Relaxed structures from a DFT study of Ge on Zr's site in ZrO2 (Pca21)

They can include metastable forms and reference structures, such as a clean host or a free molecule. Learned potentials proposed many of the starting structures, and made any amorphous part.

A periodic cell (GeO128Zr63), relaxed in r2SCAN:
192
Lattice="0 10.1442 10.1948 0 10.1442 -10.1948 -10.5722 10.1442 0" pbc="T T T"
O -1.059 10.425 -9.13
O -3.847 15.014 -8.929
O -6.502 15.402 -8.915
O -7.215 18.101 -8.367
O -1.938 13.054 -8.332
Zr -0.132 9.01 -7.727
Zr -2.799 11.352 -7.669
Zr -5.451 14.034 -7.645
Zr -8.092 16.393 -7.64
O -1.407 10.338 -6.453
O -4.071 15.026 -6.374
O -6.721 15.394 -6.363
O -9.343 20.101 -6.385
O -0.698 7.965 -5.853
O -3.366 17.411 -5.851
O -8.652 22.497 -5.854
O -3.351 12.324 -5.835
O -5.998 13.024 -5.81
O -0.707 13.021 -5.829
O -8.64 17.397 -5.823
O -5.999 18.09 -5.828
Zr -2.467 8.964 -5.138
Zr -5.131 11.316 -5.098
Zr -7.78 14.024 -5.088
Zr -2.484 14.023 -5.106
Zr -10.428 16.413 -5.097
Zr -5.125 16.395 -5.103
Zr -7.772 19.094 -5.107
Zr -10.407 21.467 -5.121
O -1.226 10.324 -3.862
O -1.206 5.241 -3.8
O -3.861 9.942 -3.83
O -6.506 10.334 -3.803
O -9.155 15.02 -3.808
O -3.86 15.023 -3.826
O -6.506 15.39 -3.819
O -1.216 15.376 -3.822
O -9.155 20.096 -3.831
O -3.869 20.086 -3.826
O -6.515 20.47 -3.819
O -9.15 25.169 -3.816
O -1.933 7.932 -3.31
O -4.585 12.33 -3.28
O -1.941 13.01 -3.281
O -9.865 17.402 -3.276
O -4.588 17.398 -3.284
O -7.236 18.085 -3.285
O -1.925 18.052 -3.347
O -9.876 22.469 -3.29
O -7.238 23.167 -3.285
O -7.249 13.022 -3.241
Zr -0.177 8.952 -2.573
Zr -2.819 11.32 -2.568
Zr -5.458 14.023 -2.555
Zr -0.168 14.021 -2.556
Zr -8.097 16.39 -2.555
Zr -2.805 16.398 -2.568
Zr -5.465 19.097 -2.555
Zr -8.104 21.469 -2.558
Zr -0.154 3.841 -2.535
Zr -2.792 6.235 -2.543
Zr -5.46 8.945 -2.55
Zr -8.14 11.342 -2.501
O -1.657 20.263 -1.439
O -4.098 9.96 -1.273
O -6.784 10.289 -1.257
O -1.445 10.311 -1.295
O -9.362 15.005 -1.255
O -4.084 15.015 -1.271
O -6.716 15.396 -1.268
O -1.442 15.385 -1.275
O -9.386 20.092 -1.273
O -4.182 20.116 -1.263
O -6.768 20.465 -1.265
O -9.364 25.185 -1.269
O -1.423 5.144 -1.249
O -0.731 7.912 -0.764
O -3.374 17.41 -0.764
O -8.669 27.616 -0.778
O -0.67 2.658 -0.674
O -3.345 7.246 -0.734
O -5.994 7.945 -0.714
O -3.359 12.332 -0.734
O -6.023 12.998 -0.737
O -0.719 13.019 -0.73
O -8.648 17.393 -0.731
O -6.023 18.082 -0.733
O -0.739 18.05 -0.738
O -8.656 22.487 -0.738
O -3.374 22.466 -0.73
O -6.016 23.171 -0.741
O -8.661 12.321 -0.62
Zr -2.471 3.818 0.021
Zr -5.122 6.24 -0.016
Zr -7.775 8.947 0.038
Zr -2.487 8.949 -0.015
Zr -5.126 11.328 0.001
Zr -7.761 14.048 0.018
Zr -2.493 14.031 -0.007
Zr -10.41 16.392 0
Zr -5.125 16.401 -0.018
Zr -7.782 19.091 -0.003
Zr -2.511 19.105 -0.032
Zr -10.416 21.472 -0.012
Zr -5.159 21.475 -0.006
Zr -7.776 24.18 -0.01
Zr -10.42 26.546 -0.016
Ge -10.248 11.45 0.143
O -1.196 5.252 1.288
O -9.099 10.026 1.276
O -3.845 9.956 1.275
O -6.47 10.329 1.295
O -1.216 10.325 1.255
O -9.135 15.038 1.294
O -3.847 15.052 1.28
O -6.49 15.409 1.282
O -1.215 15.428 1.283
O -9.144 20.108 1.283
O -3.829 20.134 1.272
O -6.497 20.465 1.284
O -9.145 25.181 1.283
O -4.572 7.253 1.81
O -1.926 7.944 1.798
O -9.864 12.343 1.771
O -4.57 12.35 1.805
O -7.21 13.044 1.839
O -1.93 13.033 1.816
O -9.852 17.419 1.806
O -4.551 17.435 1.796
O -7.212 18.097 1.827
O -1.915 18.168 1.832
O -9.863 22.482 1.818
O -4.579 22.491 1.819
O -7.217 23.161 1.811
O -9.832 27.589 1.785
Zr -2.8 6.248 2.535
Zr -5.423 8.948 2.549
Zr -0.163 8.963 2.535
Zr -2.801 11.333 2.537
Zr -0.162 14.036 2.544
Zr -2.791 16.432 2.544
Zr -5.439 19.109 2.549
Zr -8.09 21.474 2.548
Zr -0.152 3.903 2.56
Zr -8.042 11.339 2.559
Zr -5.431 14.046 2.553
Zr -8.089 16.415 2.56
O -1.432 5.255 3.83
O -4.067 9.967 3.819
O -6.704 10.325 3.833
O -1.425 10.332 3.798
O -9.363 15.047 3.839
O -4.066 15.048 3.826
O -6.71 15.409 3.83
O -1.431 15.407 3.834
O -9.355 20.096 3.847
O -4.06 20.105 3.817
O -6.71 20.477 3.833
O -9.365 25.179 3.831
O -0.716 7.948 4.331
O -3.357 12.342 4.364
O -6.003 13.021 4.362
O -0.713 13.019 4.36
O -8.638 17.415 4.381
O -3.356 17.419 4.358
O -5.994 18.103 4.37
O -8.636 22.479 4.361
Zr -2.477 8.957 5.079
Zr -5.128 11.326 5.094
Zr -7.77 14.041 5.093
Zr -2.478 14.031 5.1
Zr -10.425 16.423 5.116
Zr -5.121 16.408 5.102
Zr -7.768 19.116 5.113
Zr -10.417 21.47 5.088
O -1.212 10.329 6.328
O -3.852 15.032 6.373
O -6.504 15.398 6.372
O -9.14 20.083 6.445
O -4.605 12.341 6.901
O -1.932 13.017 6.926
O -9.875 17.409 6.92
O -4.571 17.393 6.933
O -7.206 18.081 6.904
O -9.854 22.488 6.886
Zr -2.829 11.318 7.634
Zr -5.455 14.033 7.637
Zr -8.11 16.407 7.629
Zr -0.206 8.99 7.681
O -4.078 15.017 8.917
O -6.73 15.41 8.924
O -9.598 20.308 9.022

A periodic cell (GeO128Zr63, charge +2), relaxed in r2SCAN:
192
Lattice="0 10.1442 10.1948 0 10.1442 -10.1948 -10.5722 10.1442 0" pbc="T T T"
O -1.15 10.476 -9.023
O -3.867 15.02 -8.915
O -6.515 15.4 -8.909
O -1.967 13.08 -8.296
O -7.186 18.076 -8.301
Zr -0.154 9.011 -7.726
Zr -2.808 11.349 -7.658
Zr -5.449 14.024 -7.644
Zr -8.11 16.357 -7.624
O -9.33 20.087 -6.465
O -1.412 10.335 -6.423
O -4.071 15.027 -6.365
O -6.717 15.402 -6.362
O -0.7 7.96 -5.882
O -3.36 12.322 -5.823
O -6.008 13.018 -5.828
O -0.705 13.034 -5.804
O -8.641 17.392 -5.824
O -3.372 17.42 -5.847
O -5.977 18.104 -5.797
O -8.626 22.457 -5.849
Zr -2.476 8.969 -5.126
Zr -5.134 11.315 -5.101
Zr -7.787 14.041 -5.113
Zr -2.485 14.012 -5.101
Zr -10.432 16.424 -5.09
Zr -5.123 16.392 -5.095
Zr -7.765 19.088 -5.111
Zr -10.404 21.465 -5.135
O -1.228 10.331 -3.851
O -9.158 20.091 -3.86
O -1.207 5.241 -3.805
O -3.873 9.936 -3.82
O -6.515 10.345 -3.794
O -9.152 15.03 -3.81
O -3.867 15.011 -3.818
O -6.507 15.392 -3.818
O -1.222 15.384 -3.817
O -3.887 20.094 -3.843
O -6.513 20.47 -3.823
O -9.151 25.144 -3.83
O -1.924 7.929 -3.317
O -4.592 12.333 -3.287
O -7.228 13.031 -3.3
O -1.951 13.017 -3.261
O -9.863 17.407 -3.27
O -4.577 17.386 -3.265
O -7.222 18.088 -3.283
O -1.953 18.052 -3.328
O -9.871 22.462 -3.295
O -7.221 23.156 -3.287
Zr -0.179 8.962 -2.567
Zr -2.834 11.318 -2.559
Zr -5.45 14.03 -2.562
Zr -0.169 14.008 -2.558
Zr -8.091 16.397 -2.55
Zr -2.823 16.356 -2.555
Zr -5.454 19.092 -2.563
Zr -8.099 21.46 -2.568
Zr -0.151 3.881 -2.531
Zr -2.797 6.247 -2.545
Zr -5.488 8.938 -2.545
Zr -8.075 11.417 -2.541
O -1.425 5.185 -1.259
O -4.149 9.969 -1.261
O -6.929 10.204 -1.252
O -1.46 10.311 -1.282
O -9.349 14.989 -1.258
O -4.096 15.008 -1.264
O -6.725 15.365 -1.264
O -1.443 15.388 -1.266
O -9.365 20.092 -1.276
O -4.038 20.088 -1.287
O -1.542 20.398 -1.319
O -6.709 20.468 -1.273
O -9.365 25.208 -1.271
O -8.739 27.706 -0.875
O -6.119 12.918 -0.81
O -0.765 18.08 -0.771
O -3.368 22.475 -0.773
O -3.345 7.249 -0.728
O -5.993 7.906 -0.704
O -0.724 7.929 -0.747
O -3.393 12.342 -0.727
O -0.723 13.015 -0.721
O -8.639 17.388 -0.72
O -3.369 17.379 -0.73
O -6.002 18.087 -0.74
O -8.653 22.484 -0.748
O -6.007 23.166 -0.727
O -8.773 12.19 -0.648
O -0.687 2.823 -0.52
Zr -2.486 3.846 0.024
Zr -5.107 6.21 -0.002
Zr -2.488 8.947 0.005
Zr -5.143 11.325 0.021
Zr -7.791 14.011 0.003
Zr -2.494 14.023 -0.002
Zr -10.414 16.398 -0.002
Zr -5.149 16.392 -0.002
Zr -2.535 19.038 0.038
Zr -7.77 19.1 -0.003
Zr -10.413 21.465 -0.006
Zr -5.126 21.462 -0.015
Zr -7.777 24.159 0
Zr -10.428 26.545 -0.02
Zr -7.7 8.823 0.13
Ge -10.352 11.569 0.295
O -9.177 10.084 1.049
O -1.234 5.293 1.287
O -3.84 9.962 1.285
O -6.466 10.29 1.31
O -1.208 10.332 1.273
O -9.159 15.016 1.281
O -3.865 15.037 1.284
O -6.521 15.366 1.261
O -1.221 15.44 1.286
O -9.141 20.097 1.306
O -3.851 20.113 1.276
O -6.5 20.471 1.283
O -9.166 25.19 1.271
O -9.795 27.638 1.727
O -4.564 7.257 1.807
O -1.93 7.968 1.834
O -4.577 12.345 1.802
O -7.215 12.999 1.794
O -1.939 13.044 1.82
O -9.867 17.403 1.822
O -4.559 17.427 1.799
O -7.206 18.078 1.803
O -1.922 18.148 1.824
O -9.864 22.485 1.816
O -4.577 22.489 1.793
O -7.232 23.169 1.828
O -9.869 12.352 1.885
Zr -2.81 6.258 2.54
Zr -8.042 11.31 2.529
Zr -2.79 11.339 2.539
Zr -0.173 14.03 2.538
Zr -8.095 16.404 2.544
Zr -0.194 3.944 2.561
Zr -5.385 8.941 2.579
Zr -0.156 8.962 2.559
Zr -5.443 14.042 2.55
Zr -2.813 16.403 2.553
Zr -5.458 19.108 2.555
Zr -8.094 21.475 2.566
O -1.431 5.263 3.832
O -4.056 9.977 3.821
O -6.7 10.325 3.827
O -1.429 10.336 3.814
O -9.356 15.023 3.822
O -4.07 15.044 3.825
O -6.714 15.401 3.82
O -1.438 15.401 3.835
O -4.069 20.106 3.818
O -6.727 20.463 3.842
O -9.373 25.181 3.825
O -9.37 20.101 3.909
O -6.002 13.018 4.344
O -0.719 7.953 4.376
O -3.358 12.341 4.375
O -0.72 13.013 4.36
O -8.648 17.411 4.356
O -3.364 17.416 4.358
O -6.012 18.102 4.372
O -8.648 22.479 4.379
Zr -2.493 8.972 5.058
Zr -5.149 11.324 5.074
Zr -7.771 14.016 5.083
Zr -2.485 14.04 5.094
Zr -10.422 16.377 5.066
Zr -5.131 16.413 5.104
Zr -7.783 19.098 5.131
Zr -10.432 21.492 5.126
O -1.237 10.308 6.365
O -3.855 15.027 6.378
O -6.506 15.384 6.369
O -9.14 20.063 6.587
O -4.591 12.347 6.888
O -1.907 13.015 6.929
O -9.86 17.362 6.853
O -4.577 17.398 6.935
O -7.198 18.044 6.877
O -9.836 22.519 6.892
Zr -0.245 8.812 7.563
Zr -2.883 11.372 7.566
Zr -5.463 14.041 7.648
Zr -8.094 16.371 7.61
O -0.104 10.484 8.94
O -4.074 15.015 8.923
O -6.736 15.402 8.927

A periodic cell (GeO128Zr63, charge -2), relaxed in r2SCAN:
192
Lattice="0 10.1442 10.1948 0 10.1442 -10.1948 -10.5722 10.1442 0" pbc="T T T"
O -1.354 10.281 -8.856
O -3.869 15.042 -8.914
O -6.502 15.396 -8.925
O -9.086 20.013 -8.835
O -1.944 13.05 -8.35
O -7.185 18.065 -8.35
Zr -0.169 9.001 -7.692
Zr -2.803 11.308 -7.677
Zr -5.448 14.035 -7.655
Zr -8.098 16.405 -7.652
O -4.073 15.03 -6.37
O -6.715 15.401 -6.368
O -1.417 10.354 -6.341
O -9.369 20.109 -6.342
O -0.71 7.961 -5.821
O -3.348 12.331 -5.806
O -5.989 13.024 -5.831
O -0.702 13.047 -5.802
O -8.63 17.402 -5.809
O -3.361 17.413 -5.832
O -5.994 18.106 -5.807
O -8.631 22.473 -5.791
Zr -2.469 8.962 -5.108
Zr -5.118 11.33 -5.106
Zr -7.764 14.027 -5.093
Zr -2.485 14.03 -5.101
Zr -10.416 16.41 -5.108
Zr -5.127 16.403 -5.103
Zr -7.778 19.111 -5.104
Zr -10.413 21.481 -5.098
O -1.217 5.262 -3.824
O -3.856 9.96 -3.827
O -6.5 10.32 -3.828
O -1.215 10.334 -3.81
O -9.137 15.04 -3.821
O -3.858 15.034 -3.823
O -6.501 15.411 -3.82
O -1.212 15.392 -3.817
O -9.149 20.105 -3.811
O -3.869 20.086 -3.826
O -6.511 20.485 -3.822
O -9.144 25.182 -3.81
O -1.936 7.963 -3.271
O -4.572 12.332 -3.271
O -7.198 13.018 -3.292
O -1.938 13.028 -3.267
O -9.871 17.412 -3.276
O -4.587 17.406 -3.272
O -7.235 18.11 -3.27
O -1.919 18.057 -3.337
O -9.873 22.48 -3.256
O -7.233 23.183 -3.266
Zr -2.81 6.264 -2.562
Zr -5.444 8.971 -2.555
Zr -0.161 8.964 -2.553
Zr -2.801 11.326 -2.558
Zr -5.45 14.03 -2.557
Zr -8.093 16.403 -2.558
Zr -2.801 16.409 -2.556
Zr -5.46 19.106 -2.556
Zr -8.098 21.48 -2.555
Zr -0.161 3.887 -2.541
Zr -8.108 11.299 -2.538
Zr -0.162 14.041 -2.549
O -1.582 20.307 -1.393
O -1.441 5.329 -1.276
O -4.047 9.954 -1.278
O -1.423 10.34 -1.274
O -6.639 10.382 -1.269
O -4.066 15.027 -1.273
O -9.349 15.067 -1.283
O -6.709 15.415 -1.278
O -1.43 15.402 -1.272
O -9.366 20.111 -1.275
O -4.147 20.128 -1.273
O -6.744 20.475 -1.275
O -9.36 25.157 -1.266
O -8.588 12.383 -0.782
O -0.684 3.056 -0.677
O -3.361 7.273 -0.731
O -5.994 7.958 -0.747
O -0.705 7.976 -0.715
O -3.339 12.33 -0.725
O -0.71 13.029 -0.723
O -5.956 13.063 -0.708
O -8.65 17.423 -0.736
O -3.364 17.409 -0.743
O -6.008 18.098 -0.722
O -0.692 18.079 -0.711
O -8.638 22.478 -0.717
O -3.339 22.473 -0.717
O -6 23.175 -0.738
O -8.595 27.472 -0.652
Zr -2.481 3.898 -0.007
Zr -5.132 6.265 -0.007
Zr -7.78 8.986 -0.017
Zr -2.484 8.966 -0.013
Zr -5.118 11.334 -0.012
Zr -7.762 14.039 -0.008
Zr -2.482 14.036 -0.007
Zr -10.42 16.402 -0.013
Zr -5.119 16.403 -0.012
Zr -7.78 19.108 -0.011
Zr -2.49 19.121 0.007
Zr -10.416 21.477 -0.01
Zr -5.146 21.479 -0.006
Zr -7.77 24.186 -0.01
Zr -10.405 26.547 0.016
Ge -10.385 11.58 0.052
O -1.229 5.29 1.284
O -3.86 9.961 1.271
O -6.491 10.329 1.274
O -1.224 10.339 1.267
O -9.152 15.041 1.273
O -3.865 15.024 1.274
O -6.503 15.42 1.282
O -1.216 15.377 1.278
O -9.159 20.103 1.261
O -3.928 20.084 1.266
O -6.53 20.484 1.272
O -9.143 25.15 1.29
O -4.57 7.271 1.813
O -1.943 7.964 1.819
O -4.576 12.336 1.836
O -7.209 13.022 1.811
O -1.939 13.02 1.825
O -9.864 17.414 1.815
O -4.585 17.4 1.826
O -1.917 18.034 1.813
O -7.233 18.105 1.823
O -9.872 22.473 1.822
O -4.58 22.482 1.817
O -7.218 23.167 1.813
O -9.834 12.375 1.881
O -9.874 27.525 1.855
Zr -2.81 6.262 2.542
Zr -5.455 8.958 2.542
Zr -0.167 8.965 2.525
Zr -8.109 11.31 2.533
Zr -2.811 11.327 2.542
Zr -5.46 14.032 2.54
Zr -0.161 14.03 2.55
Zr -8.1 16.403 2.544
Zr -2.805 16.391 2.545
Zr -5.458 19.107 2.53
Zr -8.097 21.473 2.531
Zr -0.179 3.908 2.552
O -1.438 5.274 3.838
O -4.072 9.962 3.822
O -6.717 10.328 3.824
O -1.425 10.33 3.808
O -9.364 15.044 3.835
O -4.081 15.021 3.832
O -6.723 15.405 3.825
O -1.432 15.4 3.828
O -9.355 20.104 3.792
O -4.064 20.096 3.818
O -6.71 20.481 3.819
O -9.366 25.173 3.836
O -0.704 7.954 4.345
O -8.638 22.49 4.348
O -3.349 12.329 4.382
O -5.999 13.03 4.375
O -0.717 13.03 4.372
O -8.642 17.414 4.373
O -3.35 17.404 4.377
O -5.994 18.097 4.361
Zr -2.471 8.958 5.089
Zr -5.131 11.328 5.086
Zr -7.776 14.038 5.098
Zr -2.481 14.029 5.102
Zr -10.415 16.419 5.115
Zr -5.129 16.403 5.089
Zr -7.77 19.113 5.087
Zr -10.409 21.467 5.076
O -1.217 10.342 6.342
O -9.157 20.136 6.306
O -3.863 15.032 6.375
O -6.501 15.408 6.372
O -4.601 12.337 6.909
O -1.942 13.034 6.94
O -9.863 17.412 6.939
O -4.582 17.413 6.913
O -7.218 18.097 6.907
O -9.864 22.491 6.906
Zr -2.817 11.31 7.637
Zr -5.451 14.039 7.635
Zr -0.156 9.001 7.689
Zr -8.098 16.419 7.661
O -9.142 19.891 8.786
O -4.075 15.037 8.92
O -6.706 15.4 8.917

A periodic cell (GeO128Zr63, charge -1, atomic moments summing to 0.8 μB), relaxed in r2SCAN:
192
Lattice="0 10.1442 10.1948 0 10.1442 -10.1948 -10.5722 10.1442 0" pbc="T T T"
O -1.246 10.388 -8.949
O -3.867 15.036 -8.918
O -6.503 15.403 -8.922
O -9.117 20.105 -8.901
O -1.954 13.073 -8.326
O -7.211 18.095 -8.346
Zr -0.156 9.014 -7.71
Zr -2.795 11.327 -7.679
Zr -5.452 14.035 -7.65
Zr -8.095 16.408 -7.65
O -1.412 10.347 -6.384
O -4.074 15.03 -6.371
O -6.718 15.399 -6.366
O -9.353 20.107 -6.372
O -0.701 7.965 -5.833
O -3.347 12.329 -5.813
O -5.992 13.026 -5.817
O -0.703 13.041 -5.815
O -8.631 17.398 -5.807
O -3.362 17.412 -5.838
O -5.992 18.102 -5.815
O -8.644 22.49 -5.839
Zr -2.463 8.963 -5.122
Zr -5.117 11.325 -5.108
Zr -7.769 14.025 -5.089
Zr -2.486 14.027 -5.102
Zr -10.419 16.413 -5.105
Zr -5.126 16.398 -5.102
Zr -7.772 19.101 -5.106
Zr -10.407 21.477 -5.112
O -1.208 5.252 -3.813
O -3.855 9.954 -3.833
O -6.503 10.325 -3.825
O -1.215 10.331 -3.833
O -9.149 15.023 -3.813
O -3.858 15.028 -3.821
O -6.503 15.401 -3.818
O -1.209 15.386 -3.819
O -9.148 20.102 -3.827
O -3.863 20.085 -3.829
O -6.507 20.477 -3.826
O -9.138 25.18 -3.812
O -1.931 7.948 -3.287
O -4.578 12.327 -3.272
O -7.227 13.023 -3.252
O -1.936 13.021 -3.274
O -9.866 17.404 -3.272
O -4.586 17.402 -3.274
O -7.232 18.098 -3.275
O -1.918 18.056 -3.339
O -9.867 22.477 -3.278
O -7.229 23.171 -3.282
Zr -2.796 6.25 -2.551
Zr -5.441 8.962 -2.561
Zr -0.163 8.96 -2.565
Zr -2.802 11.322 -2.564
Zr -5.457 14.023 -2.553
Zr -0.16 14.032 -2.553
Zr -8.093 16.395 -2.557
Zr -2.799 16.406 -2.558
Zr -5.457 19.103 -2.559
Zr -8.095 21.473 -2.56
Zr -0.153 3.87 -2.543
Zr -8.116 11.284 -2.532
O -1.551 20.333 -1.391
O -1.428 5.237 -1.264
O -4.048 9.947 -1.281
O -1.422 10.329 -1.286
O -6.653 10.364 -1.271
O -9.347 15.024 -1.269
O -4.074 15.022 -1.269
O -6.712 15.407 -1.272
O -1.43 15.397 -1.272
O -9.365 20.099 -1.282
O -4.133 20.122 -1.276
O -6.739 20.471 -1.276
O -9.358 25.157 -1.269
O -3.347 7.256 -0.729
O -0.713 7.946 -0.739
O -5.989 7.956 -0.744
O -8.665 12.302 -0.672
O -3.35 12.334 -0.733
O -6.001 13.034 -0.712
O -0.714 13.024 -0.728
O -8.645 17.404 -0.733
O -3.359 17.415 -0.746
O -6.007 18.094 -0.728
O -0.698 18.077 -0.717
O -8.639 22.477 -0.729
O -3.344 22.471 -0.719
O -6.002 23.169 -0.741
O -8.595 27.485 -0.67
O -0.674 2.917 -0.625
Zr -2.491 3.875 0.014
Zr -5.13 6.258 -0.015
Zr -7.779 8.983 -0.023
Zr -2.481 8.96 -0.017
Zr -5.113 11.323 -0.016
Zr -7.761 14.036 0.002
Zr -2.482 14.036 -0.006
Zr -10.412 16.395 -0.012
Zr -5.117 16.403 -0.013
Zr -7.776 19.101 -0.013
Zr -2.477 19.13 -0.017
Zr -10.412 21.474 -0.016
Zr -5.142 21.477 -0.008
Zr -7.771 24.182 -0.009
Zr -10.399 26.546 0.004
Ge -10.328 11.612 0.161
O -1.223 5.29 1.288
O -3.857 9.96 1.267
O -6.488 10.332 1.277
O -1.22 10.335 1.257
O -9.151 15.035 1.282
O -3.855 15.037 1.278
O -6.505 15.405 1.274
O -1.216 15.405 1.283
O -9.15 20.105 1.259
O -3.882 20.101 1.266
O -6.513 20.476 1.27
O -9.143 25.162 1.29
O -4.576 7.267 1.809
O -1.94 7.963 1.814
O -4.578 12.341 1.823
O -9.871 12.368 1.822
O -7.223 13.03 1.827
O -1.935 13.028 1.822
O -9.861 17.414 1.806
O -4.575 17.407 1.819
O -7.223 18.101 1.82
O -1.924 18.115 1.826
O -9.868 22.477 1.818
O -4.577 22.486 1.816
O -7.216 23.167 1.813
O -9.864 27.555 1.835
Zr -2.813 6.265 2.54
Zr -5.448 8.955 2.54
Zr -0.164 8.966 2.522
Zr -8.071 11.31 2.539
Zr -2.807 11.33 2.536
Zr -5.448 14.037 2.544
Zr -0.16 14.035 2.548
Zr -8.095 16.409 2.546
Zr -2.796 16.414 2.542
Zr -5.443 19.11 2.532
Zr -8.093 21.473 2.53
Zr -0.183 3.937 2.565
O -1.437 5.273 3.836
O -4.069 9.966 3.817
O -6.711 10.33 3.824
O -1.421 10.334 3.8
O -4.072 15.032 3.828
O -9.367 15.052 3.837
O -6.718 15.407 3.824
O -1.432 15.407 3.831
O -9.352 20.104 3.794
O -4.057 20.102 3.812
O -6.704 20.482 3.816
O -9.366 25.178 3.836
O -0.703 7.955 4.339
O -3.346 12.335 4.373
O -5.997 13.027 4.369
O -0.71 13.033 4.375
O -8.637 17.416 4.37
O -3.347 17.41 4.369
O -5.986 18.1 4.361
O -8.636 22.487 4.353
Zr -2.469 8.958 5.083
Zr -5.123 11.329 5.089
Zr -7.772 14.039 5.093
Zr -2.476 14.031 5.1
Zr -10.414 16.426 5.122
Zr -5.121 16.405 5.093
Zr -7.762 19.113 5.082
Zr -10.408 21.465 5.072
O -1.214 10.338 6.334
O -9.149 20.13 6.315
O -3.852 15.031 6.375
O -6.496 15.403 6.37
O -4.591 12.336 6.906
O -1.931 13.029 6.945
O -9.857 17.411 6.938
O -4.57 17.402 6.92
O -7.211 18.095 6.905
O -9.863 22.474 6.922
Zr -2.807 11.307 7.634
Zr -5.447 14.033 7.633
Zr -0.154 9.003 7.681
Zr -8.091 16.413 7.655
O -9.189 19.93 8.816
O -4.074 15.027 8.92
O -6.706 15.394 8.917
